Magnetic moments of V7MnO12 (R-3)

The starting structure is that of Mn7CdO12 (R-3), with Mn replaced by V, and Cd replaced by Mn.

VASP relaxed the atoms and the lattice in PBE+U, with PBE PAW potentials (O, V_pv, Mn_pv), a 520 eV cutoff, Gaussian smearing of 0.05 eV, U = 3.25 eV on V d, U = 3.9 eV on Mn d and 4×4×4 k-points along the computed cell's own vectors. r2SCAN was run once at that geometry, with no U, from the same starting spins. The spins are collinear and spin–orbit coupling is left out, so no moment has an orbital part. An atom's moment is the part within a sphere round it, so the atoms' moments needn't add up to the cell's. In a test, such moments on V to Ni lay typically 0.2 to 0.4 μB from measured ordered moments. In a test, a search of spin orders like the one below ended with antiparallel spins for three in four known antiferromagnets, and with parallel ones for seven in eight ferromagnets.

Computing times, on virtual CPUs of a shared Intel Xeon server
Method | k-points | Work | Runs | Total CPU time
PBE+U (VASP) | 4×4×4 | 1 cell of 20 atoms, relaxed | 7 | 6.1 h
r2SCAN (VASP) | 4×4×4 | 1 cell of 20 atoms, fixed geometry | 1 | 52 min
A total includes any relaxation, mostly from another method's geometry, and further runs for band edges, spin states, other properties or references, whose cells and meshes can differ.

A machine-learned potential finds that the relaxed structure, once disturbed, distorts and gains about 39 meV per atom or more. In a metal, r2SCAN tends to overstate moments. The PBE+U formation energy is against the pure elements, each relaxed by the same method but with no U on V or Mn. It includes the fitted corrections of Wang et al. (2021) that the Materials Project uses: −0.687 eV for each O, −1.700 eV for each V and −1.668 eV for each Mn. In a test on known compounds, such values lay typically 0.05 eV per atom from measured enthalpies, and over 0.18 in one case of ten. It doesn't show whether the crystal is stable against other compounds.

The crystal is trigonal, R-3 (No. 148, hexagonal axes), with a = 10.562 Å, c = 6.610 Å. These and the sites are of the conventional cell, and the computed one has 20 atoms.

Element | Site | Position | Spin moment in PBE+U (μB) | Spin moment in r2SCAN (μB)
O | 18f | 0.0501, 0.2983, 0.0814 | −0.04 | −0.03
O | 18f | 0.1497, 0.1383, 0.2918 | −0.03 | −0.02
V | 9e | 0, 1/2, 0 | 1.96 | 1.96
V | 9d | 0, 1/2, 1/2 | 1.66 | 1.61
V | 3b | 0, 0, 1/2 | 1.90 | 1.85
Mn | 3a | 0, 0, 0 | 4.67 | 4.61

Property | Method and value
Net spin moment of the 20-atom cell | PBE+U gives 18.00 μB, r2SCAN gives 18.00 μB
Formation energy | PBE+U gives −2.309 eV/atom
Volume | PBE+U gives 10.64 Å³ per atom

In PBE+U the state given has parallel spins, and no gap or one of under 0.1 eV. Its spins started with sizes of 3 μB on V and 5 μB on Mn. The crystal was first relaxed from a start with parallel spins, and two other patterns of signs were then tried at that geometry. The first state is the one given. The nearest other had antiparallel spins that don't cancel, with a net moment of 4.00 μB for this cell, and lay 6 meV per atom of Mn or V above it. So small a difference leaves the true order open. The relaxation kept the symmetry of the atoms and their starting spins. Any distortions of under 0.02 Å were then averaged out.